Relaxed structures: SnGe4S3Te2

Films of SnGe4S3Te2 with (11-20) faces were cut to different thicknesses. Each has the bulk's composition, and bare surfaces. Indices refer to the conventional cell of the ordered crystal (R3m). The in-plane lattice was held at the bulk's, and all atoms relaxed.

SnGe4S3Te2 (R3m), relaxed in PBEsol (VASP):
{"group": "R3m", "cell": {"a": 3.985, "c": 49.904}, "sites": [["Ge", "3a", 0, 0, 0.0034], ["Ge", "3a", 0, 0, 0.1941], ["Ge", "3a", 0, 0, 0.3953], ["Ge", "3a", 0, 0, 0.8016], ["S", "3a", 0, 0, 0.5031], ["S", "3a", 0, 0, 0.7043], ["S", "3a", 0, 0, 0.8957], ["Sn", "3a", 0, 0, 0.5916], ["Te", "3a", 0, 0, 0.1026], ["Te", "3a", 0, 0, 0.3047]]}

The (11-20) surface of SnGe4S3Te2 (R3m), 4.0 Å film, relaxed in PBEsol (VASP):
20
Lattice="16.7978 -0.0426 0 -0.9277 6.8384 0 0 0 15.014" pbc="T T F"
Te 11.289 2.828 6.364
Te 1.317 1.291 6.487
Ge 6.691 1.989 6.549
Sn 2.766 5.819 6.489
Ge 16.179 3.292 6.655
Ge 9.421 4.91 6.658
Ge 13.473 0.56 6.785
S 14.25 5.527 6.829
S 8.348 0.238 6.989
S 4.651 4.108 7.118
S 5.115 0.689 7.896
S 7.884 3.658 8.025
S 14.714 2.107 8.185
Ge 13.009 3.979 8.229
Ge 9.885 1.491 8.356
Ge 15.715 6.711 8.359
Sn 3.23 2.4 8.525
Te 0.853 4.71 8.527
Ge 6.227 5.409 8.465
Te 10.825 6.247 8.65

The (11-20) surface of SnGe4S3Te2 (R3m), 6.0 Å film, relaxed in PBEsol (VASP):
30
Lattice="16.7978 -0.0426 0 -0.9277 6.8384 0 0 0 17.028" pbc="T T F"
Te 1.223 1.438 6.368
Te 11.224 2.793 6.449
Sn 3.089 6.132 6.434
Ge 13.676 0.511 6.722
Ge 6.721 1.744 6.716
S 4.599 4.235 6.722
Ge 9.338 4.495 6.699
S 8.263 0.165 6.766
Ge 16.296 3.247 6.77
S 14.135 5.621 6.792
Ge 16.607 0.04 8.514
S 5.179 0.661 8.514
Ge 9.672 1.38 8.514
S 14.827 2.069 8.514
Sn 3.159 2.76 8.514
S 7.85 3.309 8.514
Ge 12.83 4.159 8.514
Te 1.081 4.994 8.514
Ge 6.027 5.381 8.514
Te 10.796 6.171 8.514
S 14.135 5.621 10.236
S 8.263 0.165 10.262
Ge 13.676 0.511 10.306
Ge 6.721 1.744 10.312
Ge 16.296 3.247 10.258
S 4.599 4.235 10.306
Ge 9.338 4.495 10.329
Te 11.224 2.793 10.579
Sn 3.089 6.132 10.594
Te 1.223 1.438 10.66

The (11-20) surface of SnGe4S3Te2 (R3m), 8.1 Å film, relaxed in PBEsol (VASP):
40
Lattice="16.7978 -0.0426 0 -0.9277 6.8384 0 0 0 19.0419" pbc="T T F"
Te 1.29 1.381 6.322
Te 11.277 2.743 6.35
Sn 2.957 6.1 6.482
Ge 13.627 0.58 6.741
Ge 16.116 3.231 6.682
Ge 9.317 4.657 6.69
S 8.269 0.073 6.812
Ge 6.675 1.876 6.759
S 4.724 4.225 6.753
S 14.24 5.556 6.76
Ge 12.965 3.995 8.196
Ge 16.655 -0.019 8.268
S 5.123 0.724 8.32
Ge 9.804 1.348 8.264
Sn 3.216 2.666 8.294
S 7.885 3.484 8.288
S 14.729 2.088 8.363
Te 0.898 4.848 8.354
Ge 6.152 5.381 8.36
Te 10.85 6.188 8.472
Te 11.314 2.769 10.57
Te 1.362 1.429 10.688
Ge 6.616 1.962 10.682
S 4.659 4.143 10.722
S 14.265 5.507 10.679
Sn 2.752 6.085 10.748
S 8.349 0.065 10.754
Ge 13.429 0.576 10.846
Ge 16.192 3.401 10.774
Ge 9.34 4.767 10.778
S 7.806 3.492 12.23
S 5.188 0.805 12.289
S 14.704 2.137 12.282
Ge 13.163 4 12.301
Ge 6.211 5.296 12.283
Ge 9.781 1.238 12.352
Ge 15.652 6.65 12.36
Sn 3.421 2.681 12.56
Te 0.826 4.8 12.72
Te 10.813 6.162 12.692
